Relaxed structures: YNi2Si2

A uniaxial stress strained YNi2Si2 along [001]. Positive strain is tensile. The atoms and the rest of the lattice relaxed, so that the only stress is the imposed one.

YNi2Si2 (I4/mmm), -2% uniaxial strain along [001], relaxed in PBEsol:
{"group": "I4/mmm", "cell": {"a": 3.953, "c": 9.254}, "sites": [["Ni", "4d", 0, 0.5, 0.25], ["Si", "4e", 0, 0, 0.3713], ["Y", "2a", 0, 0, 0]]}

YNi2Si2 (I4/mmm), -1% uniaxial strain along [001], relaxed in PBEsol:
{"group": "I4/mmm", "cell": {"a": 3.94, "c": 9.348}, "sites": [["Ni", "4d", 0, 0.5, 0.25], ["Si", "4e", 0, 0, 0.3719], ["Y", "2a", 0, 0, 0]]}

YNi2Si2 (I4/mmm), +1% uniaxial strain along [001], relaxed in PBEsol:
{"group": "I4/mmm", "cell": {"a": 3.912, "c": 9.537}, "sites": [["Ni", "4d", 0, 0.5, 0.25], ["Si", "4e", 0, 0, 0.373], ["Y", "2a", 0, 0, 0]]}

YNi2Si2 (I4/mmm), +2% uniaxial strain along [001], relaxed in PBEsol:
{"group": "I4/mmm", "cell": {"a": 3.898, "c": 9.631}, "sites": [["Ni", "4d", 0, 0.5, 0.25], ["Si", "4e", 0, 0, 0.3736], ["Y", "2a", 0, 0, 0]]}

YNi2Si2 (I4/mmm), +2% uniaxial strain along [001], other dimensions held, relaxed in PBEsol:
{"group": "I4/mmm", "cell": {"a": 3.926, "c": 9.631}, "sites": [["Ni", "4d", 0, 0.5, 0.25], ["Si", "4e", 0, 0, 0.3728], ["Y", "2a", 0, 0, 0]]}
